Relaxed structures: Ru3Pt

In Ru3Pt, every Ru atom was replaced by Ni or Cu. Each began in the structure of Ru3Pt, and the atoms and the lattice relaxed within its symmetry.

Ru3Pt (Imm2), relaxed in PBEsol (VASP):
{"group": "Imm2", "cell": {"a": 2.712, "b": 8.623, "c": 4.695}, "sites": [["Pt", "2b", 0, 0.5, 0.3312], ["Ru", "2a", 0, 0, 0.3331], ["Ru", "4d", 0, 0.2533, 0.6679]]}

Ni3Pt (Imm2), spin-polarized, relaxed in PBEsol (VASP):
{"group": "Imm2", "cell": {"a": 2.615, "b": 8.266, "c": 4.353}, "sites": [["Ni", "2a", 0, 0, 0.328], ["Ni", "4d", 0, 0.2538, 0.6737], ["Pt", "2b", 0, 0.5, 0.3247]]}

Cu3Pt (Imm2), relaxed in PBEsol (VASP):
{"group": "Imm2", "cell": {"a": 2.712, "b": 8.42, "c": 4.362}, "sites": [["Cu", "2a", 0, 0, 0.6798], ["Cu", "4d", 0, 0.254, 0.319], ["Pt", "2b", 0, 0.5, 0.6821]]}

Cu3Pt (Imm2), held on the lattice of Ru3Pt, relaxed in PBEsol (VASP):
{"group": "Imm2", "cell": {"a": 2.712, "b": 8.623, "c": 4.695}, "sites": [["Cu", "2a", 0, 0, 0.6673], ["Cu", "4d", 0, 0.2503, 0.333], ["Pt", "2b", 0, 0.5, 0.6668]]}
